Trigonal FeCo4Ni3 from first principles

The starting structure is that of Co (P6_3/mmc), with 3/8 of the Co replaced by Ni and 1/8 of the Co replaced by Fe in one ordered arrangement.

How was it computed?
VASP relaxed the cell in PBEsol, with PBE PAW potentials (Fe, Co, Ni), a 450 eV cutoff, Gaussian smearing of 0.1 eV. A copy was also relaxed with the machine-learned potential PET-OMat-S.

Computing times, on virtual CPUs of a shared server
Method | k-points | One run
PBEsol (VASP) | 17×17×2 | 2.8 min on 4 CPUs
PET-OMat-S | n/a | under 1 s on 1 CPU
One run is the wall time to compute the 8-atom cell from scratch, at fixed geometry with those k-points, plus any analysis of its bands, orbitals and charges, which differs between methods.

The density of states is a broadened average over interpolated bands, and can be 20% or more from the value at the Fermi level itself. The spins were started parallel, and another order may lie lower.

Where are the atoms?
The crystal is trigonal (P3m1). Its primitive cell in extended XYZ format, in Å:
8
Lattice="1.2259 2.1233 0 1.2259 -2.1233 0 0 0 -16.0541" pbc="T T T"
Fe 0 0 -15.055
Co 1.226 0.708 -1.065
Co 0 0 -3.022
Co 1.226 0.708 -9.017
Co 1.226 0.708 -13.003
Ni 1.226 0.708 -5.008
Ni 0 0 -7.037
Ni 0 0 -11.01

What does the calculation predict?
Property | PBEsol | PET-OMat-S
Formation energy (eV/atom) | 0.023 | 0.017
Spin moment per atom (μB) | 1.33 | n/a
Volume per atom (Å³) | 10.45 | 10.79
Bulk modulus (GPa) | n/a | 159
Density of states at E_F (states/eV per atom) | 1.13 | n/a

It has no band gap in PBEsol, and the states at the Fermi level are mainly Co d and Ni d. The force field MEAM disagrees on the bulk modulus, giving 208 GPa.

What is known of its stability?
At 0 K, PET-OMat-S finds no imaginary vibration at the zone centre. In PBEsol it is unstable against its elements.